Magnetic moments of Fe2CoB (I-4)

The starting structure is that of Fe2NiB (I-4), with Ni replaced by Co.

Method
VASP relaxed the atoms and the lattice in PBE, with PBE PAW potentials (B, Fe_pv, Co), a 520 eV cutoff, Gaussian smearing of 0.1 eV and 7×7×7 k-points along the computed cell's own vectors. The spins are collinear and spin–orbit coupling is left out, so no moment has an orbital part. An atom's moment is the part within a sphere round it, so the atoms' moments needn't add up to the cell's. In a test, such moments on V to Ni lay typically 0.2 to 0.4 μB from measured ordered moments. In a test, a search of spin orders like the one below ended with antiparallel spins for three in four known antiferromagnets, and with parallel ones for seven in eight ferromagnets.

Computing times, on virtual CPUs of a shared Intel Xeon server
Method | k-points | Work | Runs | Total CPU time
PBE (VASP) | 7×7×7 | 1 cell of 16 atoms, relaxed | 5 | 14 h
A total includes any relaxation, mostly from another method's geometry, and further runs for band edges, spin states, other properties or references, whose cells and meshes can differ.

The PBE formation energy is against the pure elements, each relaxed by the same method, and has no fitted corrections. In a test on known compounds, such values lay typically 0.05 eV per atom from measured enthalpies, and over 0.18 in one case of ten. It doesn't show whether the crystal is stable against other compounds.

Structure
The crystal is tetragonal (I-4). Its 16-atom cell in JSON:
{"lattice_angstrom": [[-4.2517, 4.2517, 2.1147], [4.2517, -4.2517, 2.1147], [4.2517, 4.2517, -2.1147]], "species": ["B", "B", "B", "B", "Fe", "Fe", "Fe", "Fe", "Fe", "Fe", "Fe", "Fe", "Co", "Co", "Co", "Co"], "fractional": [[0.1942, 0.4402, 0.6569], [0.7833, 0.5373, 0.3431], [0.4627, 0.8058, 0.246], [0.5598, 0.2167, 0.754], [0.6216, 0.9496, 0.6023], [0.3474, 0.0193, 0.3977], [0.9807, 0.3784, 0.3281], [0.0504, 0.6526, 0.6719], [0.1682, 0.1375, 0.8056], [0.3318, 0.3626, 0.1944], [0.6374, 0.8318, 0.9692], [0.8625, 0.6682, 0.0308], [0.5774, 0.5266, 0.6107], [0.9159, 0.9666, 0.3893], [0.0334, 0.4226, 0.9492], [0.4734, 0.0841, 0.0508]]}

Spin moments in μB, in the same order of atoms:
PBE: −0.14 −0.14 −0.14 −0.14 1.98 1.98 1.98 1.98 2.27 2.27 2.27 2.27 1.26 1.26 1.26 1.26

Results
Net spin moment of the 16-atom cell: PBE gives 21.20 μB
Formation energy: PBE gives −0.214 eV/atom
Volume: PBE gives 9.56 Å³ per atom

In PBE the state given has parallel spins, and no gap or one of under 0.1 eV. Its spins started with sizes of 3 μB on Fe and 2.5 μB on Co. The crystal was first relaxed from a start with parallel spins, and two other patterns of signs were then tried at that geometry. The first state is the one given. The nearest other had antiparallel spins that cancel, and lay 123 meV per atom of Co or Fe above it. An order that wasn't tried may lie lower. The relaxation kept the symmetry of the atoms and their starting spins. Any distortions of under 0.02 Å were then averaged out.